Relaxed structures: Ti3In

One point defect at a time was put into Ti3In: In vacancy; Ti-on-In antisite. The perfect cell has 32 atoms. Its lattice was held, and the atoms relaxed.

Ti3In (Fm-3m), spin-polarized, relaxed in r2SCAN:
{"group": "Fm-3m", "cell": {"a": 6.638}, "sites": [["In", "4b", 0, 0, 0.5], ["Ti", "4a", 0, 0, 0], ["Ti", "8c", 0.25, 0.25, 0.25]]}

A neutral In vacancy in Ti3In (Fm-3m), 32-atom cell, spin-polarized, relaxed in r2SCAN (doubtful):
{"group": "F-43m", "cell": {"a": 13.275}, "sites": [["In", "4a", 0, 0, 0], ["In", "24g", 0.0039, 0.25, 0.25], ["Ti", "4c", 0.25, 0.25, 0.25], ["Ti", "4d", 0.25, 0.25, 0.75], ["Ti", "16e", 0.0991, 0.0991, 0.4009], ["Ti", "16e", 0.1163, 0.1163, 0.6163], ["Ti", "16e", 0.1256, 0.1256, 0.1256], ["Ti", "16e", 0.1277, 0.1277, 0.8723], ["Ti", "24f", 0, 0, 0.2352]]}

A neutral In vacancy in Ti3In (Fm-3m), 32-atom cell, spin-polarized, relaxed in PBEsol:
{"group": "F-43m", "cell": {"a": 13.082}, "sites": [["In", "4a", 0, 0, 0], ["In", "24g", 0.0074, 0.25, 0.25], ["Ti", "4c", 0.25, 0.25, 0.25], ["Ti", "4d", 0.25, 0.25, 0.75], ["Ti", "16e", 0.0975, 0.0975, 0.4025], ["Ti", "16e", 0.1215, 0.1215, 0.6215], ["Ti", "16e", 0.1237, 0.1237, 0.1237], ["Ti", "16e", 0.127, 0.127, 0.873], ["Ti", "24f", 0, 0, 0.2431]]}

A neutral Ti-on-In antisite in Ti3In (Fm-3m), 32-atom cell, spin-polarized, relaxed in r2SCAN (doubtful):
{"group": "Fm-3m", "cell": {"a": 13.275}, "sites": [["In", "4a", 0, 0, 0], ["In", "24d", 0, 0.25, 0.25], ["Ti", "4b", 0, 0, 0.5], ["Ti", "8c", 0.25, 0.25, 0.25], ["Ti", "24e", 0, 0, 0.2505], ["Ti", "32f", 0.1221, 0.1221, 0.3779], ["Ti", "32f", 0.1251, 0.1251, 0.1251]]}

A neutral Ti-on-In antisite in Ti3In (Fm-3m), 32-atom cell, spin-polarized, relaxed in PBEsol:
{"group": "Fm-3m", "cell": {"a": 13.082}, "sites": [["In", "4a", 0, 0, 0], ["In", "24d", 0, 0.25, 0.25], ["Ti", "4b", 0, 0, 0.5], ["Ti", "8c", 0.25, 0.25, 0.25], ["Ti", "24e", 0, 0, 0.2536], ["Ti", "32f", 0.123, 0.123, 0.377], ["Ti", "32f", 0.125, 0.125, 0.125]]}
